Relaxed structures from a DFT study of interstitial Cl in Nb2O5 (C2/c)

They can include metastable forms and reference structures, such as a clean host or a free molecule. Learned potentials proposed many of the starting structures, and made any amorphous part.

A periodic cell (ClNb48O120, charge +3), relaxed in r2SCAN:
169
Lattice="-12.7944 0 -0.0595 -3.5454 7.3394 -10.813 -3.5454 -7.3394 -10.813" pbc="T T T"
O -17.437 -0.372 -20.97
O -7.457 0.443 -20.27
O -10.264 -0.348 -19.632
O -12.769 0.304 -19.125
O -15.629 -0.299 -18.753
O -11.771 -2.077 -18.264
O -18.154 0.361 -18.284
Nb -9.947 -1.184 -17.597
Nb -6.399 -1.198 -17.578
O -8.172 -0.44 -17.59
Nb -16.335 1.208 -17.578
O -14.567 1.978 -17.571
Nb -12.85 1.098 -17.482
O -17.349 2.798 -16.97
O -17.397 -2.076 -16.948
O -10.969 0.373 -16.917
O -7.109 2.189 -16.475
O -7.118 -2.698 -16.367
O -13.578 -0.35 -16.431
O -9.952 -2.19 -16.095
O -16.325 0.266 -16.028
O -9.848 2.819 -16.02
O -12.552 -2.818 -15.619
O -12.459 2.081 -15.556
O -6.075 -0.337 -15.523
Nb -10.71 -3.775 -15.007
Nb -10.579 1.346 -14.989
Nb -7.113 -3.721 -14.851
O -15.353 -2.053 -14.913
Nb -13.612 -1.382 -14.87
Nb -17.149 -1.246 -14.895
O -8.858 0.473 -14.9
Nb -7.09 1.251 -14.924
O -15.256 2.898 -14.912
Nb -17.03 3.65 -14.915
Nb -13.482 3.646 -14.928
O -8.906 -4.418 -14.84
O -11.692 -0.289 -14.333
O -11.67 4.512 -14.256
O -5.323 -2.801 -14.166
O -5.273 2.097 -14.218
O -14.203 5.168 -13.758
O -14.18 -4.601 -13.74
O -14.204 0.265 -13.745
O -7.802 2.755 -13.747
O -10.861 -2.631 -13.594
O -7.819 -2.173 -13.624
O -17.069 -5.17 -13.362
O -17.075 -0.272 -13.359
O -17.028 4.623 -13.378
O -10.651 2.136 -13.343
O -13.192 -2.03 -12.878
O -6.774 0.425 -12.873
O -13.164 2.803 -12.869
O -6.803 -4.533 -12.807
O -6.771 5.258 -12.839
Nb -11.39 -0.89 -12.551
O -9.59 -5.48 -12.255
Nb -11.409 -6.164 -12.209
Nb -7.777 -6.127 -12.201
Nb -4.958 -3.655 -12.159
Nb -14.164 -3.643 -12.198
O -15.964 -2.933 -12.186
Nb -7.684 -1.065 -12.186
O -9.583 -0.469 -12.204
Nb -14.217 1.295 -12.233
Nb -4.944 1.322 -12.166
O -15.975 2.054 -12.229
Nb -11.38 3.718 -12.194
Nb -7.807 3.726 -12.193
O -9.59 4.434 -12.203
Nb -14.217 6.135 -12.213
Nb -4.974 6.153 -12.16
O -12.316 -4.522 -11.548
Cl -9.856 -3.123 -11.544
O -6.038 -2.09 -11.5
O -12.382 0.366 -11.54
O -5.997 2.82 -11.526
O -12.397 5.251 -11.537
O -14.913 -0.254 -11.066
O -8.509 2.152 -11.056
O -14.925 4.608 -11.053
O -14.852 -5.157 -11.015
O -8.515 7.042 -11.024
O -11.039 -2.271 -10.866
O -8.514 -2.721 -10.836
O -4.985 0.287 -10.653
O -11.364 2.735 -10.656
O -11.378 -7.072 -10.635
O -4.988 -4.61 -10.605
O -4.97 5.17 -10.631
O -13.745 -2.738 -10.198
O -13.885 2.082 -10.183
O -7.53 -5.254 -10.111
O -7.494 -0.375 -10.146
O -7.5 4.529 -10.147
Nb -14.926 -6.199 -9.507
Nb -5.685 -6.16 -9.451
Nb -12.149 -3.773 -9.45
O -3.884 -1.972 -9.484
Nb -5.673 -1.253 -9.486
Nb -14.896 -1.218 -9.524
O -10.301 0.451 -9.508
Nb -12.073 1.219 -9.472
Nb -8.527 1.199 -9.501
O -3.91 2.89 -9.474
Nb -14.92 3.616 -9.521
Nb -5.692 3.628 -9.468
O -10.302 5.348 -9.48
Nb -12.091 6.05 -9.481
Nb -8.514 6.067 -9.486
O -10.279 -4.429 -9.361
Nb -8.469 -3.958 -9.041
O -13.092 -0.341 -8.854
O -13.087 -5.279 -8.809
O -6.705 -2.822 -8.766
O -6.717 2.081 -8.834
O -13.126 4.523 -8.844
O -9.257 2.731 -8.37
O -2.801 -4.598 -8.325
O -9.222 -2.179 -8.319
O -2.821 0.284 -8.307
O -2.856 5.161 -8.295
O -12.058 -2.69 -8.005
O -5.706 -5.132 -7.923
O -5.668 -0.282 -7.948
O -12.075 2.174 -7.933
O -5.689 4.619 -7.941
O -14.556 -2.074 -7.506
O -8.198 0.366 -7.465
O -14.61 2.809 -7.47
O -8.2 -4.558 -7.271
Nb -2.722 -3.632 -6.786
Nb -6.243 -3.515 -6.777
O -4.514 -2.814 -6.759
Nb -9.227 -1.164 -6.802
Nb -12.787 -1.14 -6.802
O -11 -0.426 -6.808
Nb -6.412 1.258 -6.794
Nb -2.849 1.27 -6.757
O -4.626 1.998 -6.777
Nb -12.84 3.718 -6.78
Nb -9.282 3.727 -6.837
O -11.054 4.454 -6.823
O -7.454 2.816 -6.165
O -7.384 -2.074 -6.15
O -13.819 0.377 -6.142
O -9.929 -2.72 -5.651
O -9.96 2.164 -5.658
O -3.537 -0.279 -5.616
O -12.772 -2.169 -5.293
O -6.407 0.295 -5.247
O -12.811 2.738 -5.245
O -8.918 -0.373 -4.763
O -2.489 -2.811 -4.728
O -2.544 2.096 -4.712
O -5.318 -1.995 -4.101
Nb -7.105 -1.28 -4.095
Nb -3.526 -1.279 -4.088
O -11.737 0.466 -4.091
Nb -13.517 1.183 -4.101
Nb -9.94 1.175 -4.128
O -8.152 2.048 -3.452
O -1.734 -0.363 -3.398
O -4.24 0.261 -2.933
O -7.117 -0.339 -2.537
O -9.645 0.349 -2.053
O -12.44 -0.447 -1.392
O -2.447 0.368 -0.67

A periodic cell (ClNb48O120, charge +5), relaxed in r2SCAN:
169
Lattice="-12.7944 0 -0.0595 -3.5454 7.3394 -10.813 -3.5454 -7.3394 -10.813" pbc="T T T"
O -17.503 -0.337 -21.013
O -7.419 0.581 -20.252
O -10.234 -0.342 -19.675
O -12.765 0.305 -19.205
O -15.652 -0.281 -18.816
O -11.72 -2.074 -18.315
O -18.164 0.358 -18.322
O -8.122 -0.474 -17.676
Nb -9.953 -1.188 -17.639
Nb -16.324 1.301 -17.629
Nb -12.745 1.279 -17.644
O -14.544 1.984 -17.614
Nb -6.351 -0.968 -17.283
O -17.365 -2.051 -17.037
O -10.944 0.365 -16.975
O -17.359 2.817 -16.96
O -7.061 -2.742 -16.554
O -13.453 -0.3 -16.518
O -7.083 2.185 -16.413
O -9.919 -2.163 -16.104
O -16.366 0.261 -16.12
O -9.942 2.735 -16.071
O -12.415 -2.824 -15.615
O -12.456 2.079 -15.596
O -6.102 -0.321 -15.52
Nb -7.061 -3.671 -14.963
Nb -13.409 -1.271 -14.982
O -8.83 -4.42 -14.933
Nb -10.62 -3.704 -14.922
O -15.211 -2.022 -14.939
Nb -16.946 -1.273 -14.91
O -8.855 0.476 -14.9
Nb -10.642 1.195 -14.93
O -15.277 2.889 -14.923
Nb -17.037 3.642 -14.904
Nb -13.487 3.601 -14.937
Nb -7.141 1.347 -14.797
O -5.261 -2.786 -14.286
O -11.661 -0.355 -14.28
O -5.274 2.101 -14.206
O -11.717 4.528 -14.227
O -14.21 0.268 -13.864
O -14.173 -4.572 -13.813
O -7.767 -2.14 -13.794
O -7.831 2.817 -13.703
O -14.222 5.155 -13.742
O -17.033 -5.162 -13.441
O -10.615 -2.722 -13.388
O -17.018 -0.271 -13.396
O -10.642 2.176 -13.372
O -17.047 4.592 -13.323
O -6.755 -4.524 -12.901
O -13.136 -2.059 -12.905
O -13.179 2.781 -12.888
O -6.749 5.286 -12.85
O -6.762 0.402 -12.844
Nb -14.176 -3.578 -12.276
O -15.97 -2.882 -12.281
Nb -14.189 1.194 -12.311
Nb -14.068 6.241 -12.308
Nb -11.33 -6.018 -12.22
Nb -7.765 -6.038 -12.227
O -9.549 -5.329 -12.225
Nb -4.958 -3.61 -12.207
Nb -11.327 -1.178 -12.233
Nb -7.765 -1.182 -12.241
O -9.55 -0.443 -12.216
Nb -4.945 1.275 -12.172
O -15.949 1.98 -12.237
Nb -11.375 3.657 -12.223
Nb -7.809 3.756 -12.099
O -9.591 4.442 -12.147
O -12.38 -4.515 -11.582
O -5.974 -2.069 -11.554
O -12.365 0.365 -11.564
O -5.931 2.882 -11.505
O -12.516 5.199 -11.546
O -14.907 -5.131 -11.126
O -8.497 -2.718 -11.072
O -14.892 -0.313 -11.113
O -8.497 7.069 -11.074
O -8.457 2.181 -11.009
O -15.183 4.684 -10.839
O -11.43 -7.071 -10.714
O -4.965 -4.591 -10.675
O -11.336 -2.151 -10.684
O -11.375 2.703 -10.676
O -4.964 0.297 -10.638
O -4.693 5.34 -10.434
O -7.476 -5.251 -10.206
O -13.869 -2.799 -10.2
O -7.47 -0.374 -10.167
O -13.887 1.998 -10.248
O -7.372 4.583 -10.166
Cl -3.282 5.714 -10.013
Nb -14.881 -1.259 -9.553
Nb -5.694 -6.101 -9.481
Nb -14.861 -6 -9.542
O -10.284 -4.433 -9.535
Nb -12.043 -3.664 -9.529
Nb -8.496 -3.689 -9.534
O -3.873 -1.973 -9.466
Nb -5.659 -1.274 -9.487
O -10.269 0.381 -9.495
Nb -12.017 1.115 -9.528
Nb -8.498 1.115 -9.506
O -3.885 2.872 -9.493
O -10.323 5.388 -9.539
Nb -12.113 6.101 -9.541
Nb -8.527 6.138 -9.519
Nb -5.759 3.503 -9.45
Nb -14.847 3.2 -9.244
O -13.082 -5.236 -8.854
O -13.085 -0.364 -8.876
O -13.25 4.529 -8.869
O -6.703 -2.807 -8.849
O -6.693 2.014 -8.803
O -3.091 5.235 -8.597
O -9.239 -2.17 -8.366
O -2.782 0.367 -8.356
O -9.198 2.725 -8.391
O -2.817 -4.537 -8.314
O -12.154 2.218 -8.051
O -12.069 -2.72 -7.97
O -5.69 4.573 -7.979
O -5.68 -5.14 -7.944
O -5.672 -0.308 -7.934
O -8.196 -4.524 -7.474
O -14.599 -2.044 -7.473
O -8.2 0.353 -7.467
O -14.677 2.828 -7.404
Nb -9.15 3.692 -6.855
Nb -12.702 3.831 -6.901
O -10.957 4.496 -6.865
Nb -6.402 -3.602 -6.785
Nb -2.82 -3.583 -6.754
O -4.608 -2.889 -6.756
Nb -12.783 -1.195 -6.799
Nb -9.238 -1.203 -6.825
O -11.015 -0.442 -6.824
O -4.619 1.96 -6.782
Nb -2.904 1.09 -6.676
Nb -6.394 1.197 -6.746
O -13.805 0.384 -6.177
O -7.411 2.786 -6.162
O -7.441 -2.075 -6.138
O -9.966 2.188 -5.728
O -9.955 -2.718 -5.635
O -3.61 -0.384 -5.643
O -12.723 2.827 -5.329
O -12.798 -2.154 -5.247
O -6.36 0.261 -5.193
O -8.919 -0.339 -4.771
O -2.515 2.081 -4.765
O -2.531 -2.8 -4.683
Nb -13.411 1.364 -4.256
Nb -9.925 1.255 -4.171
O -5.404 -2.065 -4.082
Nb -7.206 -1.248 -4.076
O -11.701 0.485 -4.139
Nb -3.684 -1.358 -4.048
O -1.678 -0.325 -3.505
O -8.109 2.086 -3.455
O -4.206 0.249 -2.934
O -7.134 -0.287 -2.534
O -9.627 0.411 -2.131
Nb -1.443 -0.974 -1.763
O -12.432 -0.516 -1.4
O -2.402 0.346 -0.738

A periodic cell (ClNb48O120, atomic moments summing to 0.9 μB), relaxed in r2SCAN:
169
Lattice="-12.7944 0 -0.0595 -3.5454 7.3394 -10.813 -3.5454 -7.3394 -10.813" pbc="T T T"
O -17.426 -0.355 -20.981
O -7.444 0.458 -20.262
O -10.266 -0.379 -19.63
O -12.779 0.277 -19.144
O -15.603 -0.281 -18.763
O -11.75 -2.077 -18.25
O -18.116 0.335 -18.268
Nb -9.95 -1.177 -17.576
Nb -6.381 -1.175 -17.571
O -8.166 -0.442 -17.573
Nb -16.327 1.259 -17.604
Nb -12.765 1.268 -17.613
O -14.549 1.996 -17.6
O -17.367 -2.062 -16.941
O -10.968 0.369 -16.936
O -17.337 2.798 -16.916
O -7.1 -2.727 -16.424
O -13.485 -0.268 -16.444
O -7.091 2.161 -16.369
O -16.331 0.285 -16.06
O -9.937 2.718 -16.069
O -9.945 -2.157 -16.041
O -12.468 -2.8 -15.552
O -12.459 2.089 -15.563
O -6.067 -0.369 -15.514
O -15.269 -1.978 -14.955
O -8.889 -4.443 -14.91
Nb -10.673 -3.706 -14.883
Nb -7.113 -3.708 -14.885
Nb -17.053 -1.26 -14.913
Nb -13.485 -1.253 -14.911
O -8.886 0.444 -14.877
Nb -10.666 1.19 -14.887
Nb -7.101 1.158 -14.851
O -15.259 2.883 -14.89
Nb -17.039 3.606 -14.893
Nb -13.479 3.634 -14.912
O -5.31 -2.808 -14.203
O -11.686 -0.349 -14.238
O -5.286 2.074 -14.185
O -11.68 4.527 -14.234
O -14.16 -4.643 -13.73
O -7.838 -2.153 -13.746
O -14.21 0.279 -13.735
O -7.818 2.713 -13.704
O -14.207 5.163 -13.736
O -17.06 -5.174 -13.419
O -10.658 -2.718 -13.351
O -17.051 -0.279 -13.376
O -10.656 2.177 -13.354
O -17.039 4.591 -13.357
O -6.805 -4.521 -12.87
O -13.175 -2.077 -12.87
O -13.175 2.805 -12.857
O -6.776 5.238 -12.852
O -6.785 0.357 -12.824
O -15.967 -2.943 -12.463
Nb -11.378 -6.081 -12.185
Nb -7.804 -6.072 -12.19
O -9.589 -5.354 -12.205
Nb -14.19 -3.618 -12.217
Nb -4.99 -3.612 -12.221
Nb -11.376 -1.178 -12.185
Nb -7.826 -1.187 -12.198
O -9.6 -0.434 -12.187
Nb -14.193 1.273 -12.207
Nb -4.978 1.276 -12.168
O -15.985 1.988 -12.203
Nb -11.371 3.729 -12.197
Nb -7.802 3.721 -12.188
O -9.589 4.449 -12.191
Nb -4.975 6.135 -12.165
Nb -14.206 6.16 -12.21
O -12.393 -4.542 -11.537
O -6.047 -2.089 -11.531
O -12.417 0.36 -11.525
O -6.004 2.801 -11.507
O -12.396 5.256 -11.538
O -14.946 -5.115 -10.996
O -8.538 -2.723 -11.038
O -14.956 -0.296 -11.037
O -8.534 2.183 -11.014
O -14.913 4.625 -11.027
O -8.559 7.054 -11.034
O -5.076 -4.845 -10.848
O -11.361 -7.064 -10.651
O -11.335 -2.162 -10.66
O -11.36 2.736 -10.658
O -4.99 0.253 -10.646
O -4.966 5.17 -10.62
O -13.84 -2.77 -10.186
O -13.883 2.101 -10.17
O -7.527 -5.27 -10.15
O -7.511 -0.342 -10.139
O -7.487 4.537 -10.143
Cl -3.906 -2.926 -9.799
Nb -14.9 -6.167 -9.497
Nb -5.702 -6.197 -9.492
O -10.308 -4.425 -9.499
Nb -12.103 -3.696 -9.49
Nb -8.525 -3.708 -9.499
Nb -5.757 -1.207 -9.464
O -10.306 0.469 -9.491
Nb -12.071 1.222 -9.499
Nb -8.53 1.218 -9.47
O -3.908 2.914 -9.467
Nb -14.918 3.632 -9.498
Nb -5.695 3.642 -9.456
O -10.303 5.335 -9.492
Nb -12.082 6.075 -9.486
Nb -8.525 6.076 -9.499
Nb -14.826 -1.161 -9.45
O -13.046 -0.393 -8.858
O -13.093 -5.26 -8.834
O -6.728 -2.798 -8.83
O -6.733 2.11 -8.809
O -13.105 4.542 -8.837
O -3.89 -1.083 -8.639
O -15.314 0.578 -8.393
O -9.228 -2.155 -8.331
O -9.261 2.767 -8.343
O -2.847 5.197 -8.303
O -2.772 -4.717 -8.161
O -5.679 -5.143 -7.999
O -12.104 2.182 -7.953
O -12.06 -2.735 -7.939
O -6.003 -0.276 -7.897
O -5.676 4.615 -7.917
O -8.201 -4.531 -7.452
O -14.564 -2.104 -7.44
O -8.319 0.44 -7.399
O -14.612 2.93 -7.412
Nb -6.399 -3.631 -6.787
O -4.598 -2.942 -6.752
Nb -12.781 -1.207 -6.761
Nb -9.219 -1.166 -6.796
O -11.015 -0.459 -6.78
O -4.617 1.948 -6.807
Nb -12.794 3.742 -6.777
Nb -9.236 3.729 -6.791
O -11.008 4.47 -6.793
Nb -2.8 -3.639 -6.687
Nb -6.421 1.285 -6.748
Nb -2.783 1.34 -6.712
O -7.419 -2.084 -6.127
O -13.795 0.362 -6.132
O -7.441 2.839 -6.114
O -9.951 -2.723 -5.627
O -3.529 -0.283 -5.645
O -9.949 2.18 -5.624
O -12.778 2.726 -5.262
O -12.766 -2.174 -5.22
O -6.408 0.302 -5.21
O -2.504 -2.812 -4.695
O -8.912 -0.371 -4.741
O -2.512 2.097 -4.708
O -5.319 -1.983 -4.082
Nb -7.109 -1.263 -4.075
Nb -3.538 -1.241 -4.088
O -11.707 0.437 -4.088
Nb -13.486 1.16 -4.114
Nb -9.925 1.181 -4.099
O -1.733 -0.377 -3.404
O -8.122 2.077 -3.426
O -4.254 0.282 -2.923
O -7.109 -0.291 -2.535
O -9.626 0.351 -2.046
O -12.445 -0.448 -1.401
O -2.517 0.28 -0.714

A periodic cell (ClNb48O120, charge +2, atomic moments summing to 0.9 μB), relaxed in r2SCAN:
169
Lattice="-12.7944 0 -0.0595 -3.5454 7.3394 -10.813 -3.5454 -7.3394 -10.813" pbc="T T T"
O -17.438 -0.369 -20.975
O -7.472 0.414 -20.294
O -10.27 -0.359 -19.635
O -12.789 0.297 -19.159
O -15.634 -0.309 -18.735
O -11.754 -2.067 -18.252
O -18.167 0.36 -18.263
Nb -9.978 -1.174 -17.572
Nb -6.42 -1.155 -17.551
O -8.186 -0.432 -17.581
Nb -16.353 1.226 -17.571
Nb -12.793 1.275 -17.618
O -14.582 1.994 -17.631
O -17.391 -2.052 -16.952
O -17.364 2.8 -16.967
O -10.981 0.384 -16.944
O -13.514 -0.276 -16.476
O -7.098 -2.725 -16.408
O -7.09 2.177 -16.418
O -9.897 2.785 -16.065
O -9.949 -2.159 -16.044
O -16.338 0.287 -16.019
O -12.474 -2.8 -15.563
O -12.465 2.096 -15.582
O -6.082 -0.36 -15.518
O -15.327 -2.02 -14.955
Nb -13.573 -1.298 -14.966
Nb -10.611 1.321 -14.988
O -8.872 -4.451 -14.888
Nb -10.653 -3.729 -14.903
Nb -7.081 -3.74 -14.89
Nb -17.115 -1.255 -14.886
O -8.88 0.473 -14.928
Nb -7.101 1.208 -14.874
O -15.269 2.898 -14.918
Nb -17.055 3.633 -14.917
Nb -13.495 3.635 -14.901
O -11.682 -0.343 -14.318
O -5.294 -2.825 -14.202
O -5.283 2.087 -14.205
O -11.671 4.533 -14.228
O -14.202 0.271 -13.783
O -14.204 -4.617 -13.743
O -7.786 -2.186 -13.721
O -7.807 2.741 -13.725
O -14.2 5.176 -13.745
O -17.042 -5.183 -13.384
O -10.648 -2.727 -13.378
O -10.66 2.171 -13.375
O -17.041 4.627 -13.39
O -17.062 -0.293 -13.345
O -13.181 -2.072 -12.925
O -13.175 2.802 -12.86
O -6.774 -4.537 -12.835
O -6.781 0.362 -12.835
O -6.765 5.271 -12.842
Nb -11.369 -1.001 -12.53
O -9.566 -0.446 -12.366
Nb -14.216 1.26 -12.25
Nb -11.354 -6.087 -12.192
Nb -7.8 -6.086 -12.205
O -9.583 -5.341 -12.182
Nb -4.967 -3.651 -12.16
Nb -14.185 -3.61 -12.222
O -15.976 -2.912 -12.219
Nb -7.761 -1.209 -12.196
Nb -4.988 1.29 -12.165
O -15.989 1.994 -12.237
Nb -11.371 3.732 -12.203
Nb -7.79 3.749 -12.2
O -9.587 4.446 -12.196
Nb -14.187 6.169 -12.217
Nb -4.957 6.192 -12.189
O -12.371 0.362 -11.582
O -12.396 -4.527 -11.536
O -5.986 -2.083 -11.513
O -6 2.83 -11.521
O -12.394 5.259 -11.541
O -14.891 -0.271 -11.067
O -14.93 4.631 -11.054
O -14.907 -5.17 -11.037
O -8.512 -2.705 -10.986
O -8.512 2.177 -11.05
O -8.522 7.059 -11.037
O -11.379 -2.304 -10.836
O -11.358 2.739 -10.662
O -11.373 -7.037 -10.633
O -4.965 -4.623 -10.623
O -4.995 0.304 -10.621
O -4.953 5.199 -10.638
O -13.869 -2.808 -10.174
O -13.913 2.112 -10.17
O -7.486 -5.266 -10.14
O -7.528 -0.346 -10.131
O -7.491 4.542 -10.145
Cl -10.587 -1.162 -9.905
Nb -14.959 -6.191 -9.532
Nb -5.702 -6.165 -9.457
O -10.305 -4.382 -9.492
Nb -12.167 -3.849 -9.481
Nb -8.49 -3.747 -9.469
O -3.891 -1.967 -9.473
Nb -14.9 -1.252 -9.525
Nb -5.671 -1.237 -9.475
Nb -12.208 1.33 -9.476
Nb -8.373 1.291 -9.477
O -3.905 2.907 -9.467
Nb -14.948 3.703 -9.492
Nb -5.658 3.71 -9.487
O -10.308 5.353 -9.495
Nb -12.089 6.086 -9.482
Nb -8.526 6.085 -9.495
O -10.285 0.657 -9.3
O -13.093 -0.321 -8.859
O -13.122 -5.339 -8.818
O -6.666 -2.819 -8.825
O -6.679 2.118 -8.816
O -13.114 4.539 -8.837
O -2.822 -4.625 -8.306
O -2.805 0.291 -8.316
O -9.222 2.78 -8.339
O -2.863 5.2 -8.296
O -9.101 -2.207 -8.219
O -12.118 -2.746 -8.024
O -5.662 -5.178 -7.927
O -5.682 -0.271 -7.931
O -12.109 2.209 -7.913
O -5.673 4.637 -7.927
O -14.59 -2.082 -7.492
O -14.603 2.833 -7.459
O -8.179 -4.539 -7.445
O -8.173 0.39 -7.409
Nb -6.369 -3.568 -6.834
Nb -2.799 -3.638 -6.774
O -4.59 -2.887 -6.783
Nb -12.79 -1.192 -6.815
O -10.986 -0.495 -6.83
Nb -2.814 1.273 -6.772
O -4.596 1.991 -6.771
Nb -9.236 3.728 -6.784
Nb -12.823 3.771 -6.76
O -11.017 4.452 -6.782
Nb -9.182 -1.142 -6.719
Nb -6.384 1.265 -6.732
O -13.797 0.357 -6.161
O -7.371 -2.069 -6.088
O -7.414 2.818 -6.121
O -9.929 -2.712 -5.609
O -3.534 -0.286 -5.627
O -9.934 2.164 -5.634
O -12.774 -2.181 -5.288
O -6.365 0.292 -5.197
O -12.8 2.747 -5.249
O -2.502 -2.805 -4.729
O -8.89 -0.359 -4.728
O -2.511 2.069 -4.726
O -5.301 -1.996 -4.054
Nb -7.078 -1.275 -4.05
Nb -3.517 -1.255 -4.088
O -11.708 0.447 -4.112
Nb -13.485 1.187 -4.117
Nb -9.931 1.194 -4.089
O -1.728 -0.36 -3.403
O -8.131 2.081 -3.416
O -4.258 0.29 -2.934
O -7.091 -0.287 -2.511
O -9.619 0.366 -2.047
O -12.427 -0.43 -1.412
O -2.454 0.366 -0.715

A periodic cell (ClNb48O120, charge +4, atomic moments summing to 0.9 μB), relaxed in r2SCAN:
169
Lattice="-12.7944 0 -0.0595 -3.5454 7.3394 -10.813 -3.5454 -7.3394 -10.813" pbc="T T T"
O -17.436 -0.373 -20.959
O -7.464 0.445 -20.267
O -10.266 -0.347 -19.621
O -12.777 0.298 -19.12
O -15.633 -0.311 -18.734
O -18.156 0.364 -18.279
O -11.768 -2.079 -18.244
Nb -9.947 -1.187 -17.583
Nb -6.397 -1.195 -17.573
O -8.172 -0.444 -17.581
Nb -16.334 1.199 -17.563
O -14.569 1.978 -17.583
Nb -12.86 1.079 -17.475
O -17.35 2.793 -16.961
O -17.396 -2.074 -16.94
O -10.967 0.378 -16.915
O -7.118 2.193 -16.478
O -7.112 -2.707 -16.369
O -13.579 -0.366 -16.425
O -9.949 -2.186 -16.068
O -16.311 0.266 -16.006
O -9.848 2.841 -16.02
O -12.51 -2.815 -15.556
O -12.464 2.08 -15.558
O -6.072 -0.334 -15.52
Nb -10.672 -3.801 -15.014
Nb -10.576 1.368 -15.001
O -15.351 -2.062 -14.895
Nb -13.613 -1.388 -14.854
Nb -17.145 -1.242 -14.89
O -8.864 0.478 -14.903
Nb -7.095 1.254 -14.926
O -15.257 2.901 -14.912
Nb -17.031 3.656 -14.909
Nb -13.485 3.65 -14.931
O -8.898 -4.436 -14.828
Nb -7.087 -3.709 -14.846
O -11.671 -0.303 -14.35
O -11.67 4.512 -14.257
O -5.32 -2.805 -14.163
O -5.276 2.097 -14.212
O -14.199 5.175 -13.758
O -14.165 -4.602 -13.725
O -14.179 0.25 -13.72
O -7.806 2.759 -13.747
O -7.826 -2.167 -13.65
O -10.693 -2.601 -13.511
O -17.062 -5.171 -13.351
O -17.029 4.624 -13.369
O -17.08 -0.278 -13.348
O -10.666 2.116 -13.334
O -13.134 -2.041 -12.87
O -6.786 0.426 -12.88
O -13.173 2.806 -12.866
O -6.792 -4.539 -12.808
O -6.773 5.262 -12.832
Nb -11.4 -0.832 -12.559
Nb -11.406 -6.198 -12.194
Nb -7.776 -6.12 -12.192
O -9.593 -5.443 -12.227
Nb -4.954 -3.661 -12.151
Nb -14.158 -3.641 -12.189
O -15.954 -2.936 -12.182
Nb -7.697 -1.064 -12.205
O -9.585 -0.475 -12.183
Nb -14.225 1.305 -12.218
Nb -4.957 1.332 -12.177
O -15.984 2.052 -12.228
Nb -11.386 3.713 -12.186
Nb -7.813 3.729 -12.192
O -9.598 4.432 -12.205
Nb -14.221 6.126 -12.203
Nb -4.977 6.153 -12.152
O -12.283 -4.517 -11.54
Cl -10.071 -3.247 -11.513
O -6.083 -2.117 -11.494
O -12.381 0.391 -11.517
O -6.002 2.823 -11.524
O -12.397 5.252 -11.531
O -14.906 -0.259 -11.057
O -14.824 -5.157 -11.009
O -8.668 -2.852 -11.044
O -8.512 2.152 -11.048
O -14.925 4.605 -11.046
O -8.521 7.05 -11.013
O -11.068 -2.233 -10.86
O -5.014 0.285 -10.661
O -11.37 -7.076 -10.612
O -4.98 -4.609 -10.599
O -11.37 2.744 -10.641
O -4.974 5.172 -10.621
O -13.748 -2.749 -10.181
O -7.536 -0.414 -10.156
O -13.895 2.081 -10.174
O -7.528 -5.237 -10.106
O -7.502 4.529 -10.14
Nb -14.934 -6.207 -9.503
O -3.892 -1.97 -9.493
Nb -14.903 -1.21 -9.509
Nb -5.675 -1.242 -9.509
O -10.308 0.462 -9.498
Nb -12.079 1.226 -9.456
Nb -8.529 1.192 -9.5
O -3.917 2.89 -9.466
Nb -14.93 3.617 -9.507
Nb -5.7 3.63 -9.46
O -10.303 5.341 -9.467
Nb -12.093 6.038 -9.464
Nb -8.518 6.066 -9.48
Nb -5.695 -6.162 -9.447
O -10.279 -4.391 -9.411
Nb -12.189 -3.781 -9.415
Nb -8.453 -3.93 -9.034
O -13.092 -5.294 -8.786
O -6.719 -2.822 -8.786
O -13.089 -0.346 -8.845
O -6.721 2.074 -8.832
O -13.127 4.515 -8.832
O -9.218 -2.151 -8.37
O -2.795 -4.596 -8.325
O -2.823 0.282 -8.3
O -9.25 2.729 -8.346
O -2.857 5.165 -8.292
O -12.054 -2.706 -7.975
O -5.677 -0.289 -7.956
O -5.713 -5.125 -7.919
O -12.076 2.175 -7.912
O -5.696 4.614 -7.928
O -14.551 -2.074 -7.499
O -8.202 0.367 -7.457
O -14.612 2.809 -7.459
O -8.222 -4.562 -7.289
Nb -2.717 -3.637 -6.781
Nb -6.229 -3.506 -6.787
O -4.509 -2.803 -6.763
Nb -9.229 -1.17 -6.815
Nb -12.788 -1.134 -6.791
O -10.996 -0.431 -6.806
Nb -6.405 1.241 -6.799
O -4.627 1.995 -6.772
Nb -12.834 3.719 -6.766
Nb -9.275 3.724 -6.818
O -11.044 4.451 -6.795
Nb -2.849 1.274 -6.747
O -7.387 -2.074 -6.162
O -13.817 0.379 -6.133
O -7.431 2.819 -6.129
O -9.923 -2.722 -5.662
O -3.535 -0.273 -5.605
O -9.945 2.173 -5.633
O -12.774 -2.164 -5.282
O -6.401 0.288 -5.25
O -12.813 2.74 -5.231
O -8.913 -0.367 -4.765
O -2.49 -2.808 -4.722
O -2.538 2.096 -4.707
O -5.32 -1.991 -4.102
Nb -7.105 -1.286 -4.098
Nb -3.525 -1.276 -4.08
O -11.731 0.468 -4.09
Nb -13.514 1.183 -4.092
Nb -9.938 1.168 -4.114
O -1.736 -0.357 -3.389
O -8.13 2.07 -3.438
O -4.25 0.264 -2.92
O -7.101 -0.332 -2.538
O -9.638 0.352 -2.045
O -12.439 -0.447 -1.384
O -2.452 0.373 -0.66
